Relaxed structures: CaCu2Al

Films of CaCu2Al were cut with (10-10) or (11-20) faces. Each has the bulk's composition, and bare surfaces. Indices refer to the conventional cell of the ordered crystal (R-3m). The in-plane lattice was held at the bulk's, and all atoms relaxed.

CaCu2Al (R-3m), relaxed in r2SCAN+D3(BJ):
{"group": "R-3m", "cell": {"a": 4.2, "c": 14.739}, "sites": [["Al", "3b", 0, 0, 0.5], ["Ca", "3a", 0, 0, 0], ["Cu", "6c", 0, 0, 0.1921]]}

The (10-10) surface of CaCu2Al (R-3m), 12.1 Å film, relaxed in r2SCAN:
40
Lattice="14.9599 0 0 0 4.2233 0 0 0 23.9259" pbc="T T F"
Cu 7.719 2.112 6.502
Ca 4.733 2.112 6.728
Al 13.713 2.112 6.723
Cu 1.293 2.112 6.92
Cu 7.019 0 7.523
Ca 10.002 0 7.612
Cu 13.027 0 7.738
Al 2.311 0 7.768
Al 7.415 2.112 8.842
Cu 12.174 2.112 8.778
Cu 2.792 2.112 8.984
Ca 0.004 2.112 9.506
Cu 7.833 0 10.001
Ca 4.97 0 10.071
Al 12.325 0 10.09
Cu 2.149 0 10.253
Ca 9.893 2.112 11.122
Cu 7.047 2.112 11.268
Cu 12.735 2.112 11.381
Al 2.578 2.112 11.486
Al 7.396 0 12.44
Cu 12.199 0 12.545
Cu 2.926 0 12.658
Ca 0.08 0 12.804
Cu 7.824 2.112 13.673
Al 12.608 2.112 13.836
Cu 2.14 2.112 13.925
Ca 5.003 2.112 13.855
Ca 9.969 0 14.42
Cu 7.182 0 14.942
Al 2.558 0 15.084
Cu 12.76 0 15.148
Al 7.662 2.112 16.158
Cu 11.906 2.112 16.188
Ca 14.931 2.112 16.314
Cu 2.954 2.112 16.403
Cu 8.68 0 17.006
Ca 5.24 0 17.198
Al 11.22 0 17.202
Cu 2.254 0 17.423

The (10-10) surface of CaCu2Al (R-3m), 12.1 Å film, relaxed in PBEsol:
40
Lattice="14.7467 0 0 0 4.2054 0 0 0 23.9259" pbc="T T F"
Cu 7.638 2.103 6.524
Al 13.548 2.103 6.735
Ca 4.682 2.103 6.757
Cu 1.31 2.103 6.924
Cu 6.915 0 7.543
Ca 9.866 0 7.651
Al 2.274 0 7.776
Cu 12.884 0 7.771
Cu 11.99 2.103 8.785
Al 7.313 2.103 8.861
Cu 2.785 2.103 8.997
Ca 0.011 2.103 9.51
Cu 7.752 0 10.017
Ca 4.906 0 10.071
Al 12.136 0 10.102
Cu 2.11 0 10.257
Ca 9.747 2.103 11.15
Cu 6.915 2.103 11.273
Cu 12.568 2.103 11.379
Al 2.564 2.103 11.483
Al 7.267 0 12.443
Cu 12.009 0 12.547
Cu 2.916 0 12.653
Ca 0.084 0 12.776
Cu 7.721 2.103 13.669
Al 12.442 2.103 13.824
Cu 2.079 2.103 13.908
Ca 4.926 2.103 13.855
Ca 9.82 0 14.416
Cu 7.046 0 14.929
Al 2.518 0 15.065
Cu 12.588 0 15.141
Al 7.557 2.103 16.15
Cu 11.694 2.103 16.155
Ca 14.712 2.103 16.274
Cu 2.916 2.103 16.383
Cu 8.521 0 17.002
Ca 5.149 0 17.169
Al 11.029 0 17.191
Cu 2.193 0 17.402

The (10-10) surface of CaCu2Al (R-3m), 12.1 Å film, relaxed in r2SCAN+D3(BJ):
40
Lattice="14.7394 0 0 0 4.1996 0 0 0 23.9259" pbc="T T F"
Cu 7.623 2.1 6.512
Ca 4.657 2.1 6.722
Al 13.485 2.1 6.717
Cu 1.273 2.1 6.916
Cu 6.908 0 7.536
Ca 9.866 0 7.61
Al 2.269 0 7.775
Cu 12.851 0 7.755
Cu 11.975 2.1 8.792
Al 7.31 2.1 8.852
Cu 2.766 2.1 8.994
Ca 0.002 2.1 9.504
Cu 7.737 0 10.011
Ca 4.899 0 10.071
Al 12.138 0 10.098
Cu 2.107 0 10.257
Ca 9.745 2.1 11.145
Cu 6.923 2.1 11.272
Cu 12.561 2.1 11.386
Al 2.549 2.1 11.487
Al 7.278 0 12.439
Cu 12.005 0 12.54
Cu 2.903 0 12.654
Ca 0.082 0 12.781
Cu 7.72 2.1 13.669
Al 12.428 2.1 13.828
Cu 2.089 2.1 13.915
Ca 4.927 2.1 13.854
Ca 9.824 0 14.422
Cu 7.06 0 14.932
Al 2.516 0 15.074
Cu 12.591 0 15.134
Al 7.558 2.1 16.151
Cu 11.715 2.1 16.171
Ca 14.7 2.1 16.316
Cu 2.918 2.1 16.39
Cu 8.553 0 17.01
Ca 5.169 0 17.204
Al 11.081 0 17.209
Cu 2.203 0 17.414

The (11-20) surface of CaCu2Al (R-3m), 12.6 Å film, relaxed in r2SCAN:
24
Lattice="6.9747 -0.0352 0 -1.8339 5.2391 0 0 0 23.5135" pbc="T T F"
Al -0.917 2.62 6.46
Ca 2.57 2.602 6.489
Cu 4.574 0.615 6.558
Cu 0.566 4.589 6.558
Ca 0 0 8.534
Al 3.487 -0.018 8.622
Cu 4.93 2.019 8.604
Cu 0.211 3.185 8.604
Cu 4.614 0.599 10.696
Al -0.917 2.62 10.718
Ca 2.57 2.602 10.711
Cu 0.527 4.605 10.696
Ca 0 0 12.802
Al 3.487 -0.018 12.795
Cu 4.931 1.968 12.818
Cu 0.21 3.236 12.818
Cu 4.615 0.548 14.909
Al -0.917 2.62 14.891
Cu 0.526 4.656 14.909
Ca 2.57 2.602 14.98
Ca 0 0 17.025
Cu 4.971 1.952 16.956
Cu 0.17 3.252 16.956
Al 3.487 -0.018 17.053

The (11-20) surface of CaCu2Al (R-3m), 12.6 Å film, relaxed in PBEsol:
24
Lattice="6.9096 0 0 -1.7907 5.1818 0 0 0 23.5135" pbc="T T F"
Al -0.895 2.591 6.476
Ca 2.559 2.591 6.546
Cu 4.555 0.608 6.573
Cu 0.564 4.574 6.573
Ca 0 0 8.556
Al 3.455 0 8.635
Cu 4.877 2.04 8.615
Cu 0.242 3.142 8.615
Cu 4.59 0.599 10.702
Al -0.895 2.591 10.719
Ca 2.559 2.591 10.718
Cu 0.529 4.583 10.702
Ca 0 0 12.795
Al 3.455 0 12.795
Cu 4.879 1.992 12.812
Cu 0.24 3.19 12.812
Cu 4.592 0.551 14.898
Al -0.895 2.591 14.878
Cu 0.527 4.631 14.898
Ca 2.559 2.591 14.957
Cu 4.915 1.983 16.94
Cu 0.204 3.199 16.94
Ca 0 0 16.968
Al 3.455 0 17.037

The (11-20) surface of CaCu2Al (R-3m), 12.6 Å film, relaxed in r2SCAN+D3(BJ):
24
Lattice="6.9032 -0.003 0 -1.7913 5.1778 0 0 0 23.5135" pbc="T T F"
Al -0.896 2.589 6.467
Ca 2.556 2.587 6.49
Cu 4.548 0.612 6.569
Cu 0.564 4.562 6.569
Ca 0 0 8.556
Al 3.452 -0.002 8.63
Cu 4.878 2.032 8.613
Cu 0.234 3.142 8.613
Cu 4.582 0.6 10.699
Al -0.896 2.589 10.722
Ca 2.556 2.587 10.717
Cu 0.53 4.574 10.699
Ca 0 0 12.797
Al 3.452 -0.002 12.792
Cu 4.877 1.984 12.814
Cu 0.235 3.191 12.814
Cu 4.582 0.552 14.9
Al -0.896 2.589 14.884
Cu 0.53 4.623 14.9
Ca 2.556 2.587 14.957
Cu 4.911 1.972 16.945
Cu 0.201 3.203 16.945
Ca 0 0 17.023
Al 3.452 -0.002 17.047
